Relaxed structures: KTl

One point defect at a time was put into KTl: K vacancy (next to 6 K and 4 Tl); Tl vacancy (4-fold site); Tl vacancy (10-fold site). The perfect cell has 24 atoms. Its lattice was held, and the atoms relaxed.

KTl (Cmce), relaxed in r2SCAN (our DFT code):
{"group": "Cmce", "cell": {"a": 15.585, "b": 15.289, "c": 8.043}, "sites": [["K", "8d", 0.1798, 0, 0], ["K", "8e", 0.25, 0.2223, 0.75], ["K", "8f", 0, 0.2005, 0.0734], ["Tl", "8f", 0, 0.0398, 0.718], ["Tl", "16g", 0.1136, 0.1063, 0.4314]]}

KTl (Cmce), relaxed in PBEsol (our DFT code):
{"group": "Cmce", "cell": {"a": 15.492, "b": 15.2, "c": 7.952}, "sites": [["K", "8d", 0.1799, 0, 0], ["K", "8e", 0.25, 0.2226, 0.75], ["K", "8f", 0, 0.2012, 0.0716], ["Tl", "8f", 0, 0.0408, 0.7189], ["Tl", "16g", 0.1139, 0.106, 0.4284]]}

KTl (Cmce), relaxed in SG4 (VASP):
{"group": "Cmce", "cell": {"a": 15.593, "b": 15.299, "c": 7.993}, "sites": [["K", "8d", 0.1799, 0, 0], ["K", "8e", 0.25, 0.222, 0.75], ["K", "8f", 0, 0.2017, 0.0707], ["Tl", "8f", 0, 0.0416, 0.7177], ["Tl", "16g", 0.1134, 0.1051, 0.4263]]}

KTl (Cmce), relaxed in r2SCAN+D3(BJ) (our DFT code):
{"group": "Cmce", "cell": {"a": 15.404, "b": 15.112, "c": 7.951}, "sites": [["K", "8d", 0.1796, 0, 0], ["K", "8e", 0.25, 0.2201, 0.75], ["K", "8f", 0, 0.2005, 0.0715], ["Tl", "8f", 0, 0.0412, 0.7196], ["Tl", "16g", 0.1143, 0.1067, 0.429]]}

A neutral K vacancy (next to 6 K and 4 Tl) in KTl (Cmce), 24-atom cell, spin-polarized, relaxed in r2SCAN (our DFT code):
23
Lattice="0 0 -8.043 -7.7923 -7.6446 0 -7.7923 7.6446 0" pbc="T T T"
K -2.842 -0.012 -8.038
K -12.77 0.234 -7.84
Tl -5.998 -1.622 -7.618
Tl -9.527 -1.618 -7.477
K -7.986 4.492 -7.365
Tl -7.685 0.603 -6.346
K -3.896 3.437 -6.032
Tl -7.9 -7.042 -5.719
K -7.599 -3.153 -4.7
Tl -13.85 -1.618 -4.588
Tl -1.794 -1.622 -4.446
K -10.607 0.234 -4.225
K -4.95 -0.012 -4.027
K -7.764 3.066 -3.455
Tl -13.886 1.478 -3.371
Tl -1.786 1.671 -3.377
Tl -7.835 6.95 -2.149
K -3.896 -3.542 -2.011
K -11.688 -3.203 -2.011
Tl -7.75 -0.695 -1.872
Tl -9.491 1.478 -0.65
K -7.821 -4.578 -0.567
Tl -6.007 1.671 -0.645

A neutral K vacancy (next to 6 K and 4 Tl) in KTl (Cmce), 24-atom cell, spin-polarized, relaxed in PBEsol (our DFT code):
23
Lattice="0 0 -7.9519 -7.7461 -7.5999 0 -7.7461 7.5999 0" pbc="T T T"
K -2.831 -0.003 -7.951
K -12.689 0.223 -7.758
Tl -5.958 -1.605 -7.524
Tl -9.471 -1.611 -7.385
K -7.935 4.462 -7.284
Tl -7.639 0.602 -6.248
K -3.873 3.427 -5.964
Tl -7.853 -6.997 -5.68
K -7.558 -3.138 -4.644
Tl -13.768 -1.611 -4.543
Tl -1.788 -1.605 -4.404
K -10.549 0.223 -4.17
K -4.915 -0.003 -3.977
K -7.722 3.057 -3.413
Tl -13.799 1.47 -3.344
Tl -1.775 1.657 -3.328
Tl -7.782 6.909 -2.108
K -3.873 -3.53 -1.988
K -11.619 -3.204 -1.988
Tl -7.71 -0.691 -1.868
K -7.771 -4.542 -0.563
Tl -9.44 1.47 -0.632
Tl -5.971 1.657 -0.648

A neutral K vacancy (next to 6 K and 4 Tl) in KTl (Cmce), 24-atom cell, spin-polarized, relaxed in r2SCAN+D3(BJ) (our DFT code):
23
Lattice="0 0 -7.9506 -7.7019 -7.5558 0 -7.7019 7.5558 0" pbc="T T T"
K -2.805 -0.021 -7.946
K -12.626 0.255 -7.742
Tl -5.911 -1.622 -7.504
Tl -9.43 -1.603 -7.363
K -7.886 4.441 -7.299
Tl -7.583 0.614 -6.261
K -3.851 3.357 -5.963
Tl -7.821 -6.942 -5.665
K -7.518 -3.115 -4.627
Tl -13.676 -1.603 -4.563
Tl -1.791 -1.622 -4.422
K -10.48 0.255 -4.184
K -4.897 -0.021 -3.98
K -7.672 3.023 -3.436
Tl -13.713 1.468 -3.329
Tl -1.782 1.654 -3.314
Tl -7.74 6.844 -2.123
K -3.851 -3.48 -1.988
K -11.553 -3.123 -1.988
Tl -7.664 -0.712 -1.852
Tl -5.92 1.654 -0.661
Tl -9.393 1.468 -0.647
K -7.732 -4.533 -0.539
